Computed properties of Y2Mn2O3Se2 (I4/mmm)

This crystal was derived from La2Mn2O3Se2 (I4/mmm) by replacing La by Y.

The DFT code relaxed the cell in PBE, with the DFT code's soft PAW datasets, plane waves to 420 eV, Gaussian smearing of 0.1 eV. That geometry also served for r2SCAN and the hybrid HSE06. A copy was also relaxed with the machine-learned potential MACE-MPA-0.

Computing times, on virtual CPUs of a shared Intel Xeon (Granite Rapids) server
Method | k-points | One run
PBE | 8×8×8 | 3 min on 2 CPUs
r2SCAN | 8×8×8 | 2.6 min on 2 CPUs
HSE06 | 4×4×4 | 2.3 min on 4 CPUs
MACE-MPA-0 | n/a | under 1 s on 1 CPU
One run is the wall time to compute the 9-atom cell from scratch, at fixed geometry with those k-points, plus any analysis of its bands, orbitals and charges, which differs between methods.

A machine-learned potential finds that this structure, once disturbed, distorts and gains at least 20 meV per atom. The density of states is a broadened average over interpolated bands, and can be 20% or more from the value at the Fermi level itself. The formation energy's elemental references include antiferromagnetic fcc Mn. Bulk Y2Mn2O3Se2 was computed with parallel spins. At its relaxed geometry under PBE, the lower of two antiparallel starts ends about 285 meV per magnetic atom lower, so the moment, gap and stability given are not the ground state's. A review of the runs doubts the band gap, density of states and spin moment per atom from r2SCAN, as the result may owe much to the strain of another method's geometry.

Tetragonal, I4/mmm (No. 139), with a = 3.947 Å, c = 18.872 Å
O 2a (0, 0, 0), 4d (0, 1/2, 1/4)
Mn 4c (0, 1/2, 0)
Se 4e (0, 0, 0.3982)
Y 4e (0, 0, 0.1922)

Property | Method and value
Formation energy (eV/atom) | PBE gives −2.034
Spin moment per atom (μB) | PBE gives 0.90, r2SCAN gives 1.11, HSE06 gives 1.11
Volume per atom (Å³) | PBE gives 16.34, MACE-MPA-0 gives 17.78
Bulk modulus (GPa) | MACE-MPA-0 gives 100
Density of states at E_F (states/eV per atom) | PBE gives 0.38, r2SCAN gives 0.08

It has no band gap in PBE, and the states at the Fermi level are mainly Mn d.

At 0 K, MACE-MPA-0 finds no imaginary vibration in a supercell of 36 atoms.